Relaxed structures: LuSF

The amount of Zr in LuSF was varied, by putting it in place of one Lu atom (next to 6 S) in cells of 24 and 12 atoms. In each cell the atoms and the lattice relaxed.

LuSF (R-3m), relaxed in PBEsol (VASP):
{"group": "R-3m", "cell": {"a": 3.89, "c": 24.701}, "sites": [["F", "6c", 0, 0, 0.1823], ["Lu", "3a", 0, 0, 0], ["Lu", "3b", 0, 0, 0.5], ["S", "6c", 0, 0, 0.3912]]}

LuSF (R-3m), relaxed in AM05 (SIESTA):
{"group": "R-3m", "cell": {"a": 3.905, "c": 24.703}, "sites": [["F", "6c", 0, 0, 0.1823], ["Lu", "3a", 0, 0, 0], ["Lu", "3b", 0, 0, 0.5], ["S", "6c", 0, 0, 0.391]]}

Zr substituting for Lu (next to 6 S) in LuSF (R-3m), 12.5% Zr, spin-polarized, relaxed in PBEsol (VASP) (doubtful):
{"group": "R-3m", "cell": {"a": 7.706, "c": 24.72}, "sites": [["F", "6c", 0, 0, 0.1855], ["F", "18h", 0.0008, 0.5004, 0.8166], ["Lu", "3b", 0, 0, 0.5], ["Lu", "9d", 0, 0.5, 0.5], ["Lu", "9e", 0, 0.5, 0], ["S", "6c", 0, 0, 0.3916], ["S", "18h", 0.0079, 0.504, 0.6089], ["Zr", "3a", 0, 0, 0]]}

Zr substituting for Lu (next to 6 S) in LuSF (R-3m), 12.5% Zr, spin-polarized, relaxed in AM05 (SIESTA):
{"group": "R-3m", "cell": {"a": 7.735, "c": 24.762}, "sites": [["F", "6c", 0, 0, 0.1857], ["F", "18h", 0.001, 0.5005, 0.8166], ["Lu", "3b", 0, 0, 0.5], ["Lu", "9d", 0, 0.5, 0.5], ["Lu", "9e", 0, 0.5, 0], ["S", "6c", 0, 0, 0.3915], ["S", "18h", 0.0083, 0.5042, 0.609], ["Zr", "3a", 0, 0, 0]]}

Zr substituting for Lu (next to 6 S) in LuSF (R-3m), 25% Zr, spin-polarized, relaxed in PBEsol (VASP):
12
Lattice="1.9111 3.3101 0 3.8222 0 0 1.9111 1.1034 -16.5599" pbc="T T T"
S 5.733 3.31 -15.137
F 3.822 2.207 -12.905
Lu 5.733 3.31 -12.434
F 1.911 1.103 -11.987
S 5.733 3.31 -9.74
Lu 3.822 2.207 -8.28
S 1.911 1.103 -6.82
F 5.733 3.31 -4.572
Lu 1.911 1.103 -4.126
F 3.822 2.207 -3.655
S 1.911 1.103 -1.423
Zr 0 0 0
